Relaxed structures: NaTaO3

Films of NaTaO3 with (001) faces were cut to different thicknesses. Each has the bulk's composition, and bare surfaces. The in-plane lattice was held at the bulk's, and all atoms relaxed.

The (001) surface of NaTaO3 (Pnma), 5.5 Å film, relaxed in PBEsol (VASP):
20
Lattice="5.5323 0 0 0 7.7871 0 0 0 18.0742" pbc="T T F"
O 4.409 0 6.708
O 4.409 3.893 6.708
Na 0.111 1.947 7.118
Na 0.11 5.84 7.115
O 2.555 1.947 7.537
O 2.555 5.84 7.536
Ta 2.989 0 7.831
Ta 2.989 3.894 7.831
O 1.001 0 8.575
O 1.001 3.894 8.575
O 3.768 0 9.5
O 3.768 3.894 9.5
Ta 0.223 0 10.243
Ta 0.223 3.894 10.243
O 5.321 1.947 10.538
O 5.321 5.84 10.539
Na 2.877 1.947 10.956
Na 2.877 5.84 10.959
O 1.643 0 11.366
O 1.643 3.893 11.366

The (001) surface of NaTaO3 (Pnma), 8.2 Å film, relaxed in PBEsol (VASP):
30
Lattice="5.5323 0 0 0 7.7871 0 0 0 20.8096" pbc="T T F"
O 4.267 0.019 6.669
O 4.267 3.874 6.669
Na 0.005 5.84 7.234
O 2.411 5.84 7.411
Na 5.522 1.947 7.453
O 2.558 1.947 7.746
Ta 2.86 3.94 7.801
Ta 2.86 7.741 7.801
O 0.963 3.93 8.7
O 0.963 7.751 8.7
O 3.78 4.128 9.42
O 3.78 7.552 9.42
O 5.312 1.947 10.22
Na 2.881 1.947 10.29
Ta 0 0 10.405
Ta 0 3.894 10.405
Na 2.651 5.84 10.52
O 0.22 5.84 10.59
O 1.752 0.235 11.39
O 1.752 3.659 11.39
O 4.569 0.036 12.109
O 4.569 3.857 12.109
Ta 2.672 0.046 13.008
Ta 2.672 3.847 13.008
O 2.975 5.84 13.064
O 3.121 1.947 13.399
Na 0.011 5.84 13.357
Na 5.527 1.947 13.576
O 1.265 3.913 14.14
O 1.265 7.768 14.14

The (001) surface of NaTaO3 (Pnma), 10.9 Å film, relaxed in PBEsol (VASP):
40
Lattice="5.5323 0 0 0 7.7871 0 0 0 23.5451" pbc="T T F"
O 4.355 0 6.638
O 4.355 3.893 6.638
Na 0.065 1.947 7.21
Na 0.065 5.84 7.208
O 2.506 1.947 7.488
O 2.506 5.84 7.486
Ta 2.934 0 7.753
Ta 2.934 3.894 7.753
O 0.996 -0.001 8.649
O 0.996 3.894 8.649
O 3.802 3.894 9.384
O 3.802 7.786 9.384
Ta 0.151 0 10.332
Ta 0.151 3.894 10.332
O 5.451 1.947 10.443
O 5.451 5.84 10.446
Na 2.967 1.947 10.614
Na 2.966 5.84 10.614
O 1.668 0.001 11.471
O 1.668 3.893 11.471
O 4.434 0.001 12.074
O 4.434 3.893 12.074
Na 0.201 1.947 12.931
Na 0.2 5.84 12.931
O 2.685 1.947 13.102
O 2.685 5.84 13.099
Ta 2.917 0 13.213
Ta 2.917 3.894 13.213
O 1.036 3.894 14.161
O 1.036 7.786 14.161
O 3.763 -0.001 14.896
O 3.763 3.894 14.896
Ta 0.167 0 15.792
Ta 0.167 3.894 15.792
O 5.272 1.947 16.057
O 5.272 5.84 16.059
Na 2.831 1.947 16.335
Na 2.831 5.84 16.337
O 1.589 0 16.907
O 1.589 3.893 16.907
